Hexagonal ZrWGe2 from first principles

This crystal was derived from ZrWC2 (P-6m2; itself made from NbN by substitution) by replacing C by Ge.

PBE: plane-wave DFT (VASP), gave the structure
PET-OMat-S: machine-learned potential, relaxed for itself

Computing times, on virtual CPUs of a shared server
Method | k-points | One run
PBE (VASP) | 11×11×6 | not given
r2SCAN (GPAW) | 11×11×6 | 2.6 min on 2 CPUs
PET-OMat-S | n/a | under 1 s on 1 CPU
One run is the wall time to compute the 4-atom cell from scratch, at fixed geometry with those k-points, plus any analysis of its bands, orbitals and charges, which differs between methods.

The cell's proportions changed by 25% as it relaxed. A machine-learned potential finds that this structure, once disturbed, distorts and gains at least 16 meV per atom. The plasma energy is the unscreened one, from the bands' slopes on the Fermi surface, which was sampled on a fine grid of its own, and not on the k-mesh. It is not the plasmon's energy, which is shifted by transitions between bands. Among metals that have been measured, Drude fits to optical data mostly come within 10% of such values for simple and noble metals. They are up to about 40% lower for transition metals and their compounds, and lower still for strongly correlated ones. The mean over directions is a root mean square. Spin-orbit coupling can matter with W: in tests on metals with 5d elements, it lowered the plasma energy by 5% typically and 17% at most. The product ρλ of resistivity and mean free path follows from the Fermi surface alone, which was sampled on a fine grid of its own, and not on the k-mesh. It assumes one mean free path λ for all electrons, and gives neither ρ nor λ by itself. The smaller it is, the less resistivity a thin film's or wire's surfaces add. As a guide to real films it is rough: among metals that have been measured, fits to resistivity against thickness match it for some, and are larger for most, at times tenfold. The mean over directions is a harmonic one. Spin-orbit coupling can matter with W: in tests on W and Pt, it raised ρλ by 10 to 25%.

The crystal is hexagonal, P-6m2 (No. 187), with a = 3.961 Å, c = 5.536 Å. Its sites are Ge 2g (0, 0, 0.273); Zr 1c (1/3, 2/3, 0); W 1f (2/3, 1/3, 1/2).

Method | Formation energy (eV/atom) | Volume per atom (Å³) | Drude plasma energy (mean over directions), in eV | Resistivity times mean free path, ρλ (mean over directions), in 10⁻¹⁶ Ω m²
PBE | 0.039 | 18.81 | 4.40 | 10.8
PET-OMat-S | 0.015 | 18.81 | n/a | n/a

It has no band gap in PBE, and the states at the Fermi level are mainly W d and Zr d.

At 0 K, PBE finds it unstable against strain. In PBE it is unstable against its elements.